Crystal record: CaB2ZrS3O3 (P1)

CaB2ZrS3O3 was modelled from PbB2ZrO6 (R-3) by replacing 50% of the O by S in an ordered pattern, then replacing Pb by Ba, then replacing Ba by Ca.

How was it computed?
r2SCAN: meta-GGA DFT, gave the structure
HSE06: hybrid DFT, relaxed for itself
PBEsol: plane-wave DFT, relaxed for itself

Computing times, on virtual CPUs of a shared AMD EPYC server
Method | k-points | One run
r2SCAN | 6×6×6 | 1.9 min on 1 CPU
PBEsol | 6×6×6 | 88 s on 1 CPU
r2SCAN+D3(BJ) | 6×6×6 | 80 s on 1 CPU
HSE06 | 3×3×3 | 53 s on 1 CPU
One run is the wall time to compute the 10-atom cell from scratch, at fixed geometry with those k-points, plus any analysis of its bands, orbitals and charges, which differs between methods. Semilocal runs correct the energies, forces and stresses of HSE06 for a coarse k-mesh, and a single run's time leaves them out.

The formation energy's elemental references include the S8 molecule. The HSE06 k-mesh is coarse, which can put its gap about 0.05 eV off.

Where are the atoms?
The crystal is triclinic, P1 (No. 1), with a = 5.083 Å, b = 5.413 Å, c = 6.772 Å, α = 68.8°, β = 86.0°, γ = 62.7°. Its sites are B (0.743, 0.496, 0.272), (0.261, 0.574, 0.729); S (0.058, 0.127, 0.322), (0.413, 0.481, 0.202), (0.311, 0.193, 0.774); O (0.979, 0.777, 0.742), (0.509, 0.612, 0.692), (0.746, 0.735, 0.290); Zr (0.622, 0.946, 0.505); Ca (0.858, 0.059, 0.970).

What does the calculation predict?
Band gap (eV): r2SCAN gives 2.54, HSE06 gives 3.30, PBEsol gives 2.08
Formation energy (eV/atom): r2SCAN gives −2.178, HSE06 gives −2.075, PBEsol gives −2.015
Volume per atom (Å³): r2SCAN gives 15.33, HSE06 gives 15.43, PBEsol gives 14.93
Mean static permittivity: r2SCAN gives 11.3, PBEsol gives 11.6
Bulk modulus (GPa): HSE06 gives 59, PBEsol gives 70

In r2SCAN the gap is indirect; the valence edge is mainly S p; the conduction edge is mainly Zr d.

What is known of its stability?
At 0 K, r2SCAN finds no imaginary vibration at the zone centre.